Relaxed structures: SiGe

Biaxial strain was applied to SiGe in the (010) plane. Positive strain is tensile. Indices refer to the conventional cell of the ordered crystal (Pmma). On the cubic axes of the simpler crystal in which Si and Ge aren't told apart, (010) is of the type {110}. The atoms and the rest of the lattice relaxed, so that the only stress is the imposed one.

SiGe (Pmma), +1.5% biaxial strain in the (010) plane, relaxed in r2SCAN (VASP):
{"group": "Pmma", "cell": {"a": 3.98, "b": 3.902, "c": 5.627}, "sites": [["Ge", "2e", 0.25, 0, 0.1294], ["Si", "2f", 0.25, 0.5, 0.3813]]}

SiGe (Pmma), +1.5% biaxial strain in the (010) plane, relaxed in PBEsol (Quantum ESPRESSO):
{"group": "Pmma", "cell": {"a": 3.977, "b": 3.897, "c": 5.62}, "sites": [["Ge", "2e", 0.25, 0, 0.1294], ["Si", "2f", 0.25, 0.5, 0.3815]]}

SiGe (Pmma), +3% biaxial strain in the (010) plane, relaxed in r2SCAN (VASP):
{"group": "Pmma", "cell": {"a": 4.039, "b": 3.882, "c": 5.71}, "sites": [["Ge", "2e", 0.25, 0, 0.1285], ["Si", "2f", 0.25, 0.5, 0.3822]]}

SiGe (Pmma), +4.5% biaxial strain in the (010) plane, relaxed in r2SCAN (VASP):
{"group": "Pmma", "cell": {"a": 4.097, "b": 3.864, "c": 5.793}, "sites": [["Ge", "2e", 0.25, 0, 0.1276], ["Si", "2f", 0.25, 0.5, 0.383]]}

SiGe (Pmma), +4.5% biaxial strain in the (010) plane, relaxed in PBEsol (Quantum ESPRESSO):
{"group": "Pmma", "cell": {"a": 4.094, "b": 3.855, "c": 5.786}, "sites": [["Ge", "2e", 0.25, 0, 0.1273], ["Si", "2f", 0.25, 0.5, 0.3834]]}

SiGe (Pmma), +4.5% biaxial strain in the (010) plane, other dimensions held, relaxed in r2SCAN (VASP):
{"group": "Pmma", "cell": {"a": 4.097, "b": 3.926, "c": 5.793}, "sites": [["Ge", "2e", 0.25, 0, 0.1284], ["Si", "2f", 0.25, 0.5, 0.3822]]}

SiGe (Pmma), +4.5% biaxial strain in the (010) plane, other dimensions held, relaxed in PBEsol (Quantum ESPRESSO):
{"group": "Pmma", "cell": {"a": 4.094, "b": 3.923, "c": 5.786}, "sites": [["Ge", "2e", 0.25, 0, 0.1284], ["Si", "2f", 0.25, 0.5, 0.3826]]}
